Computed properties of Au2ZnIn2Se4S (Cm)

This crystal was derived from Cu2ZnIn2S5 (Cm) by replacing 80% of the S by Se in an ordered pattern, then replacing Cu by Au.

Method
Our DFT code relaxed the cell in PBEsol, with our DFT code's soft PAW datasets, plane waves to 420 eV, Gaussian smearing of 0.02 eV. A copy was also relaxed with the hybrid HSE12s+SOC (our DFT code) and the machine-learned potential PET-OMat-S.

Computing times, on virtual CPUs of a shared AMD EPYC server
Method | k-points | One run
PBEsol (our DFT code) | 6×6×6 | 2.6 min on 1 CPU
r2SCAN (our DFT code) | 6×6×6 | 2.1 min on 1 CPU
LMBJ (VASP) | 6×6×6 | not given
HSE12s+SOC (our DFT code) | 4×4×4 | 4.3 min on 16 CPUs
PET-OMat-S | n/a | under 1 s on 1 CPU
One run is the wall time to compute the 10-atom cell from scratch, at fixed geometry with those k-points, plus any analysis of its bands, orbitals and charges, which differs between methods. Semilocal runs correct the energies, forces and stresses of HSE12s+SOC (our DFT code) for a coarse k-mesh, and a single run's time leaves them out.

A machine-learned potential finds that this structure, once disturbed, distorts and gains at least 37 meV per atom. The formation energy's elemental references include the S8 molecule. HSE12s is a refit of the screened hybrid HSE06, with more exact exchange of half the range. A review of the runs doubts the band gap, formation energy and volume per atom from r2SCAN (our DFT code), as this method may have relaxed the cell to another structure than the given one.

Structure
The crystal is monoclinic (Cm). Its primitive cell in fractional coordinates:
a, b, c = 4.184, 5.858, 10.903 Å; α, β, γ = 105.08°, 101.06°, 90°
Se 0.9089 0.6706 0.8178
Se 0.6904 0.439 0.3807
Se 0.3006 0.0248 0.6012
Se 0.0945 0.8124 0.189
S 0.5024 0.256 0.0047
Au 0.0111 0.0731 0.0222
Au 0.7988 0.7482 0.5976
Zn 0.5903 0.5821 0.1807
In 0.4008 0.3953 0.8017
In 0.197 0.1712 0.394

Properties
Property | Method and value
Band gap (eV) | PBEsol gives 0.00, HSE12s+SOC gives 0.37
Formation energy (eV/atom) | PBEsol gives −0.338, PET-OMat-S gives −0.383
Volume per atom (Å³) | PBEsol gives 25.28, HSE12s+SOC gives 25.80, PET-OMat-S gives 26.77
Harmonic-mean electron mass (m_e) | HSE12s+SOC gives 0.073

It has no band gap in PBEsol.

Stability
At 0 K, PBEsol finds a vibration that is very soft or unstable, though r2SCAN in our DFT code finds no imaginary vibration at the zone centre.